Relaxed structures: Al6PAs3Sb2

One point defect at a time was put into Al6PAs3Sb2: Al vacancy (site 5 of 6); P vacancy; Sb vacancy (site 1 of 2). The perfect cell has 48 atoms. Its lattice was held, and the atoms relaxed.

Al6PAs3Sb2 (P3m1), relaxed in vdW-DF3-opt2 (Quantum ESPRESSO):
{"group": "P3m1", "cell": {"a": 4.104, "c": 20.349}, "sites": [["Al", "1a", 0, 0, 0.1764], ["Al", "1a", 0, 0, 0.4976], ["Al", "1a", 0, 0, 0.8415], ["Al", "1c", "2/3", "1/3", 0.3367], ["Al", "1c", "2/3", "1/3", 0.6581], ["Al", "1c", "2/3", "1/3", 0.9932], ["As", "1a", 0, 0, 0.2979], ["As", "1a", 0, 0, 0.6194], ["As", "1c", "2/3", "1/3", 0.4585], ["P", "1a", 0, 0, 0.9591], ["Sb", "1c", "2/3", "1/3", 0.1245], ["Sb", "1c", "2/3", "1/3", 0.7893]]}

A neutral Al vacancy (site 5 of 6) in Al6PAs3Sb2 (P3m1), 48-atom cell, spin-polarized, relaxed in r2SCAN (our DFT code):
{"group": "P3m1", "cell": {"a": 8.189, "c": 20.282}, "sites": [["Al", "1a", 0, 0, 0.0071], ["Al", "1a", 0, 0, 0.6606], ["Al", "1c", "2/3", "1/3", 0.1593], ["Al", "1c", "2/3", "1/3", 0.5012], ["Al", "1c", "2/3", "1/3", 0.8223], ["Al", "3d", 0.0002, 0.5001, 0.0084], ["Al", "3d", 0.004, 0.502, 0.3445], ["Al", "3d", 0.157, 0.314, 0.1587], ["Al", "3d", 0.1668, 0.3337, 0.8215], ["Al", "3d", 0.1675, 0.3351, 0.4995], ["Al", "3d", 0.5003, 0.0006, 0.6616], ["As", "1a", 0, 0, 0.5396], ["As", "1c", "2/3", "1/3", 0.3795], ["As", "1c", "2/3", "1/3", 0.7019], ["As", "3d", 0.1645, 0.3291, 0.3793], ["As", "3d", 0.1666, 0.3332, 0.7011], ["As", "3d", 0.5002, 0.0005, 0.5408], ["P", "1c", "2/3", "1/3", 0.0415], ["P", "3d", 0.1661, 0.3321, 0.0411], ["Sb", "1a", 0, 0, 0.2298], ["Sb", "1a", 0, 0, 0.8753], ["Sb", "3d", 0.0004, 0.5002, 0.8763], ["Sb", "3d", 0.0042, 0.5021, 0.2112]]}

A neutral Al vacancy (site 5 of 6) in Al6PAs3Sb2 (P3m1), 48-atom cell, spin-polarized, relaxed in PBEsol (our DFT code):
{"group": "P3m1", "cell": {"a": 8.174, "c": 20.231}, "sites": [["Al", "1a", 0, 0, 0.0067], ["Al", "1a", 0, 0, 0.6606], ["Al", "1c", "2/3", "1/3", 0.1601], ["Al", "1c", "2/3", "1/3", 0.5002], ["Al", "1c", "2/3", "1/3", 0.822], ["Al", "3d", 0, 0.5, 0.0094], ["Al", "3d", 0.0082, 0.5041, 0.3468], ["Al", "3d", 0.1543, 0.3085, 0.1591], ["Al", "3d", 0.1667, 0.3335, 0.4978], ["Al", "3d", 0.1673, 0.3346, 0.8214], ["Al", "3d", 0.5002, 0.0004, 0.6607], ["As", "1a", 0, 0, 0.5396], ["As", "1c", "2/3", "1/3", 0.3783], ["As", "1c", "2/3", "1/3", 0.7012], ["As", "3d", 0.0004, 0.5002, 0.5394], ["As", "3d", 0.1574, 0.3147, 0.3769], ["As", "3d", 0.1669, 0.3337, 0.7006], ["P", "1c", "2/3", "1/3", 0.0422], ["P", "3d", 0.1656, 0.3311, 0.0414], ["Sb", "1a", 0, 0, 0.2351], ["Sb", "1a", 0, 0, 0.875], ["Sb", "3d", 0.0001, 0.5001, 0.8771], ["Sb", "3d", 0.0068, 0.5034, 0.2125]]}

A neutral Al vacancy (site 5 of 6) in Al6PAs3Sb2 (P3m1), 48-atom cell, spin-polarized, relaxed in r2SCAN+D4 (our DFT code):
{"group": "P3m1", "cell": {"a": 8.16, "c": 20.217}, "sites": [["Al", "1a", 0, 0, 0.0071], ["Al", "1a", 0, 0, 0.6606], ["Al", "1c", "2/3", "1/3", 0.1594], ["Al", "1c", "2/3", "1/3", 0.5011], ["Al", "1c", "2/3", "1/3", 0.8222], ["Al", "3d", 0.0001, 0.5001, 0.0086], ["Al", "3d", 0.0043, 0.5022, 0.3447], ["Al", "3d", 0.1565, 0.313, 0.1588], ["Al", "3d", 0.1669, 0.3339, 0.8215], ["Al", "3d", 0.1673, 0.3347, 0.4992], ["Al", "3d", 0.5003, 0.0005, 0.6614], ["As", "1a", 0, 0, 0.5396], ["As", "1c", "2/3", "1/3", 0.3794], ["As", "1c", "2/3", "1/3", 0.7017], ["As", "3d", 0.1633, 0.3265, 0.3788], ["As", "3d", 0.1667, 0.3333, 0.701], ["As", "3d", 0.5001, 0.0003, 0.5406], ["P", "1c", "2/3", "1/3", 0.0415], ["P", "3d", 0.1659, 0.3319, 0.0412], ["Sb", "1a", 0, 0, 0.2311], ["Sb", "1a", 0, 0, 0.8754], ["Sb", "3d", 0.0003, 0.5002, 0.8765], ["Sb", "3d", 0.0044, 0.5022, 0.2114]]}

A neutral P vacancy in Al6PAs3Sb2 (P3m1), 48-atom cell, relaxed in r2SCAN (our DFT code):
{"group": "P3m1", "cell": {"a": 8.189, "c": 20.282}, "sites": [["Al", "1a", 0, 0, 0.01], ["Al", "1a", 0, 0, 0.3422], ["Al", "1a", 0, 0, 0.6647], ["Al", "1c", "2/3", "1/3", 0.1034], ["Al", "1c", "2/3", "1/3", 0.5027], ["Al", "1c", "2/3", "1/3", 0.8255], ["Al", "3d", 0.0011, 0.5005, 0.6644], ["Al", "3d", 0.1672, 0.3343, 0.5008], ["Al", "3d", 0.168, 0.3359, 0.1598], ["Al", "3d", 0.1687, 0.3374, 0.8276], ["Al", "3d", 0.5022, 0.0045, 0.0188], ["Al", "3d", 0.5026, 0.0052, 0.3371], ["As", "1a", 0, 0, 0.5411], ["As", "1c", "2/3", "1/3", 0.3807], ["As", "1c", "2/3", "1/3", 0.7037], ["As", "3d", 0.0007, 0.5003, 0.5418], ["As", "3d", 0.1669, 0.3339, 0.705], ["As", "3d", 0.1681, 0.3362, 0.3778], ["P", "3d", 0.1655, 0.3311, 0.0433], ["Sb", "1a", 0, 0, 0.2119], ["Sb", "1a", 0, 0, 0.8779], ["Sb", "3d", 0.5019, 0.0038, 0.8834], ["Sb", "3d", 0.5144, 0.0288, 0.2027]]}

A neutral P vacancy in Al6PAs3Sb2 (P3m1), 48-atom cell, relaxed in PBEsol (our DFT code):
{"group": "P3m1", "cell": {"a": 8.174, "c": 20.231}, "sites": [["Al", "1a", 0, 0, 0.0106], ["Al", "1a", 0, 0, 0.3421], ["Al", "1a", 0, 0, 0.6649], ["Al", "1c", "2/3", "1/3", 0.1024], ["Al", "1c", "2/3", "1/3", 0.5029], ["Al", "1c", "2/3", "1/3", 0.8253], ["Al", "3d", 0.0014, 0.5007, 0.6645], ["Al", "3d", 0.1672, 0.3344, 0.5005], ["Al", "3d", 0.1683, 0.3367, 0.1596], ["Al", "3d", 0.1692, 0.3383, 0.8281], ["Al", "3d", 0.5029, 0.0058, 0.3364], ["Al", "3d", 0.5037, 0.0074, 0.0201], ["As", "1a", 0, 0, 0.5408], ["As", "1c", "2/3", "1/3", 0.3806], ["As", "1c", "2/3", "1/3", 0.7034], ["As", "3d", 0.0009, 0.5005, 0.5416], ["As", "3d", 0.1669, 0.3338, 0.7052], ["As", "3d", 0.1684, 0.3367, 0.3771], ["P", "3d", 0.1657, 0.3315, 0.0429], ["Sb", "1a", 0, 0, 0.2117], ["Sb", "1a", 0, 0, 0.8783], ["Sb", "3d", 0.5023, 0.0046, 0.8846], ["Sb", "3d", 0.5164, 0.0329, 0.202]]}

A neutral P vacancy in Al6PAs3Sb2 (P3m1), 48-atom cell, relaxed in vdW-DF3-opt2 (Quantum ESPRESSO):
{"group": "P3m1", "cell": {"a": 8.209, "c": 20.349}, "sites": [["Al", "1a", 0, 0, 0.0103], ["Al", "1a", 0, 0, 0.3423], ["Al", "1a", 0, 0, 0.6647], ["Al", "1c", "2/3", "1/3", 0.1009], ["Al", "1c", "2/3", "1/3", 0.5029], ["Al", "1c", "2/3", "1/3", 0.825], ["Al", "3d", 0.0013, 0.5007, 0.6643], ["Al", "3d", 0.1672, 0.3344, 0.5007], ["Al", "3d", 0.1684, 0.3367, 0.16], ["Al", "3d", 0.1689, 0.3378, 0.8276], ["Al", "3d", 0.5027, 0.0055, 0.337], ["Al", "3d", 0.5035, 0.007, 0.0193], ["As", "1a", 0, 0, 0.5411], ["As", "1c", "2/3", "1/3", 0.3811], ["As", "1c", "2/3", "1/3", 0.7033], ["As", "3d", 0.0008, 0.5004, 0.5418], ["As", "3d", 0.1669, 0.3338, 0.705], ["As", "3d", 0.1682, 0.3364, 0.3777], ["P", "3d", 0.1657, 0.3314, 0.0433], ["Sb", "1a", 0, 0, 0.212], ["Sb", "1a", 0, 0, 0.8781], ["Sb", "3d", 0.5021, 0.0042, 0.8839], ["Sb", "3d", 0.5161, 0.0323, 0.2027]]}

A neutral P vacancy in Al6PAs3Sb2 (P3m1), 48-atom cell, relaxed in r2SCAN+D4 (our DFT code):
{"group": "P3m1", "cell": {"a": 8.16, "c": 20.217}, "sites": [["Al", "1a", 0, 0, 0.103], ["Al", "1a", 0, 0, 0.5027], ["Al", "1a", 0, 0, 0.8253], ["Al", "1b", "1/3", "2/3", 0.0101], ["Al", "1b", "1/3", "2/3", 0.3423], ["Al", "1b", "1/3", "2/3", 0.6647], ["Al", "3d", 0.3278, 0.1639, 0.0191], ["Al", "3d", 0.328, 0.164, 0.337], ["Al", "3d", 0.3345, 0.1672, 0.6644], ["Al", "3d", 0.5005, 0.001, 0.5008], ["Al", "3d", 0.5013, 0.0026, 0.1597], ["Al", "3d", 0.5022, 0.0043, 0.8276], ["As", "1a", 0, 0, 0.3807], ["As", "1a", 0, 0, 0.7036], ["As", "1b", "1/3", "2/3", 0.5411], ["As", "3d", 0.334, 0.167, 0.5418], ["As", "3d", 0.5003, 0.0005, 0.705], ["As", "3d", 0.5015, 0.003, 0.3777], ["P", "3d", 0.0021, 0.5011, 0.0432], ["Sb", "1b", "1/3", "2/3", 0.212], ["Sb", "1b", "1/3", "2/3", 0.878], ["Sb", "3d", 0.3039, 0.1519, 0.2027], ["Sb", "3d", 0.3293, 0.1647, 0.8837]]}

A neutral Sb vacancy (site 1 of 2) in Al6PAs3Sb2 (P3m1), 48-atom cell, spin-polarized, relaxed in r2SCAN (our DFT code):
{"group": "P3m1", "cell": {"a": 8.189, "c": 20.282}, "sites": [["Al", "1a", 0, 0, 0.0369], ["Al", "1a", 0, 0, 0.3414], ["Al", "1a", 0, 0, 0.6607], ["Al", "1c", "2/3", "1/3", 0.1565], ["Al", "1c", "2/3", "1/3", 0.5038], ["Al", "1c", "2/3", "1/3", 0.8267], ["Al", "3d", 0.1375, 0.275, 0.8258], ["Al", "3d", 0.1672, 0.3345, 0.5027], ["Al", "3d", 0.169, 0.3381, 0.1571], ["Al", "3d", 0.5, 0, 0.666], ["Al", "3d", 0.5002, 0.0004, 0.3418], ["Al", "3d", 0.503, 0.006, 0.001], ["As", "1a", 0, 0, 0.5391], ["As", "1c", "2/3", "1/3", 0.3808], ["As", "1c", "2/3", "1/3", 0.704], ["As", "3d", 0.0003, 0.5002, 0.5426], ["As", "3d", 0.1644, 0.3289, 0.7036], ["As", "3d", 0.1669, 0.3338, 0.3798], ["P", "1c", "2/3", "1/3", 0.0395], ["P", "3d", 0.1689, 0.3377, 0.0388], ["Sb", "1a", 0, 0, 0.2071], ["Sb", "3d", 0.0103, 0.5052, 0.8707], ["Sb", "3d", 0.5009, 0.0018, 0.2099]]}

A neutral Sb vacancy (site 1 of 2) in Al6PAs3Sb2 (P3m1), 48-atom cell, spin-polarized, relaxed in PBEsol (our DFT code):
{"group": "P3m1", "cell": {"a": 8.174, "c": 20.231}, "sites": [["Al", "1a", 0, 0, 0.0441], ["Al", "1a", 0, 0, 0.3403], ["Al", "1a", 0, 0, 0.6602], ["Al", "1c", "2/3", "1/3", 0.1557], ["Al", "1c", "2/3", "1/3", 0.504], ["Al", "1c", "2/3", "1/3", 0.8275], ["Al", "3d", 0.1363, 0.2726, 0.8258], ["Al", "3d", 0.1673, 0.3347, 0.5025], ["Al", "3d", 0.1706, 0.3411, 0.1564], ["Al", "3d", 0.5002, 0.0005, 0.6662], ["Al", "3d", 0.5002, 0.0005, 0.3418], ["Al", "3d", 0.5023, 0.0046, 0.0014], ["As", "1a", 0, 0, 0.5386], ["As", "1c", "2/3", "1/3", 0.3809], ["As", "1c", "2/3", "1/3", 0.7045], ["As", "3d", 0.0005, 0.5002, 0.5427], ["As", "3d", 0.1643, 0.3286, 0.7037], ["As", "3d", 0.1668, 0.3336, 0.3794], ["P", "1c", "2/3", "1/3", 0.0386], ["P", "3d", 0.1696, 0.3392, 0.0382], ["Sb", "1a", 0, 0, 0.205], ["Sb", "3d", 0.0122, 0.5061, 0.8706], ["Sb", "3d", 0.5014, 0.0028, 0.2102]]}

A neutral Sb vacancy (site 1 of 2) in Al6PAs3Sb2 (P3m1), 48-atom cell, spin-polarized, relaxed in r2SCAN+D4 (our DFT code):
{"group": "P3m1", "cell": {"a": 8.16, "c": 20.217}, "sites": [["Al", "1a", 0, 0, 0.031], ["Al", "1a", 0, 0, 0.342], ["Al", "1a", 0, 0, 0.6607], ["Al", "1c", "2/3", "1/3", 0.1566], ["Al", "1c", "2/3", "1/3", 0.5042], ["Al", "1c", "2/3", "1/3", 0.8269], ["Al", "3d", 0.0002, 0.5001, 0.6666], ["Al", "3d", 0.135, 0.27, 0.8266], ["Al", "3d", 0.1674, 0.3347, 0.503], ["Al", "3d", 0.1681, 0.3363, 0.1569], ["Al", "3d", 0.5002, 0.0003, 0.3418], ["Al", "3d", 0.5035, 0.007, 0.0004], ["As", "1a", 0, 0, 0.5391], ["As", "1c", "2/3", "1/3", 0.3809], ["As", "1c", "2/3", "1/3", 0.7042], ["As", "3d", 0.0004, 0.5002, 0.5431], ["As", "3d", 0.1641, 0.3282, 0.7042], ["As", "3d", 0.167, 0.334, 0.3801], ["P", "1c", "2/3", "1/3", 0.0395], ["P", "3d", 0.1684, 0.3367, 0.0382], ["Sb", "1a", 0, 0, 0.2084], ["Sb", "3d", 0.0115, 0.5057, 0.8703], ["Sb", "3d", 0.5006, 0.0012, 0.2098]]}
